CuAgCl8 (C2)

CuAgCl8 was built from AgBr4 (C2/m) by replacing Br by Cl, then replacing 50% of the Ag by Cu in an ordered pattern.

Method
Structure relaxed by r2SCAN+D3(BJ) in the program VASP. Also run on that structure: SOGGA11 (VASP). Relaxed separately: rev-vdW-DF2 (VASP) and vdW-DF-cx (Quantum ESPRESSO).

Computing times, on virtual CPUs of a shared Intel Xeon server
Method | k-points | One run
r2SCAN+D3(BJ) (VASP) | 5×5×5 | not given
rev-vdW-DF2 (VASP) | 5×5×5 | not given
SOGGA11 (VASP) | 5×5×5 | not given
vdW-DF-cx (Quantum ESPRESSO) | 5×5×5 | 5.6 min on 8 CPUs
r2SCAN+rVV10 (VASP) | 5×5×5 | not given
HSE06+D3(BJ) (VASP) | 3×3×3 | not given
PBEsol+DMFT (w2dynamics) | 6×6×6 | not given
One run is the wall time to compute the 10-atom cell from scratch, at fixed geometry with those k-points, plus any analysis of its bands, orbitals and charges, which differs between methods. DMFT's k-points and times are for primitive cells, which can have fewer atoms, and one run covers its bands and all the iterations of its loop.

A machine-learned potential finds that this structure, once disturbed, distorts and gains at least 7 meV per atom. Optical values are for the mean permittivity over polarisations, from direct transitions, broadened by 0.1 eV or more, and lack excitons, local fields and phonons. They have a k-mesh of their own (8×8×8), which can leave them a few per cent off. Free electrons have Gaussian fillings of 0.2 eV here, and an assumed damping of 0.1 eV. In tests on known metals, the reflectance of orange or red light was typically 5 points off, but up to 30 in coloured ones such as copper and gold. In tests on known crystals, the index and extinction at 193 nm were typically 0.1 off, and at times 0.6. SOGGA11 is a GGA of the Minnesota family, which keeps the gradient expansion to second order and was otherwise fitted to molecules. The density of states is a broadened average over interpolated bands, and can be 20% or more from the value at the Fermi level itself.

Structure
Monoclinic, C2 (No. 5), with a = 6.831 Å, b = 13.077 Å, c = 6.306 Å, β = 106.4°
Cl 4c (0.288, 0.5015, 0.105), 4c (0.212, 0.4958, 0.386), 4c (0.202, 0.2639, 0.735), 4c (0.340, 0.2379, 0.259)
Cu 2a (0, 0.7503, 0)
Ag 2a (0, 0.2516, 0)

Properties
Property | r2SCAN+D3(BJ) | rev-vdW-DF2 | SOGGA11 | vdW-DF-cx
Formation energy (eV/atom) | −0.369 | −0.353 | n/a | n/a
Volume per atom (Å³) | 27.02 | 27.07 | n/a | 28.22
Reflectance at 589 nm (%) | 13.6 | 10.3 | 11.0 | n/a
Refractive index at 589 nm | 1.67 | 1.66 | 1.72 | n/a
Extinction coefficient at 193 nm | 0.09 | 0.30 | 0.04 | n/a
Density of states within 0.4 eV of E_F (states/eV per atom) | 0.43 | 0.43 | 0.46 | 0.43

It has no band gap in r2SCAN+D3(BJ), and the states at the Fermi level are mainly Cl p and Cu d. Local-orbital vdW-DF-cx in the program SIESTA disagrees on the volume per atom, giving 24.08 Å³. Dynamical mean-field theory (PBEsol+DMFT in w2dynamics; U = 9.4 eV and J = 0.98 eV on Cu d; a static U of 4 eV on Cl p) describes the paramagnet at 600 K. Such results depend on U and J, and a gap is typically 0.6 eV off. The paramagnet is an insulator, whose states are 13% Cu d just below the gap and 0% just above. It has a gap of about 0.3 eV and no large unscreened d moment.